LiTi2O3 (P-3m1)

This crystal was derived from NaTi2O3 (P-3m1) by replacing Na by Li.

How was it computed?
PBE: plane-wave DFT (VASP), gave the structure
SevenNet-l3i5: machine-learned potential, relaxed for itself

Computing times, on virtual CPUs of a shared server
Method | k-points | One run
PBE (VASP) | 14×14×5 | not given
TPSS (Quantum ESPRESSO) | 14×14×5 | 4.2 min on 6 CPUs
SevenNet-l3i5 | n/a | under 1 s on 1 CPU
One run is the wall time to compute the 6-atom cell from scratch, at fixed geometry with those k-points, plus any analysis of its bands, orbitals and charges, which differs between methods.

A machine-learned potential finds that this structure, once disturbed, distorts and gains at least 12 meV per atom. The density of states is a broadened average over interpolated bands, and can be 20% or more from the value at the Fermi level itself. The k-mesh alone can make changes of about 3% in the density of states, so its trend here is hardly resolved. A review of the runs doubts the density of states, as the average over energy may be far from the value at the Fermi level itself, and can even change the other way.

Where are the atoms?
The crystal is trigonal (P-3m1). Its primitive cell in extended XYZ format, in Å:
6
Lattice="3.0093 0 0 -1.5047 2.6061 0 0 0 7.2772" pbc="T T T"
O 0 1.737 4.951
O 0 0 0
O 1.505 0.869 2.326
Li 0 0 3.639
Ti 0 1.737 1.168
Ti 1.505 0.869 6.109

What is known of its stability?
At 0 K, SevenNet-l3i5 finds it unstable, with imaginary vibration in a supercell of 24 atoms (down to 191i cm⁻¹).

What does the calculation predict?
Formation energy (eV/atom): PBE gives −2.544, SevenNet-l3i5 gives −2.555
Volume per atom (Å³): PBE gives 9.51, SevenNet-l3i5 gives 9.49
Bulk modulus (GPa): SevenNet-l3i5 gives 134
Density of states within 0.4 eV of E_F (states/eV per atom): PBE gives 0.34

It has no band gap in PBE, and the states at the Fermi level are mainly Ti d.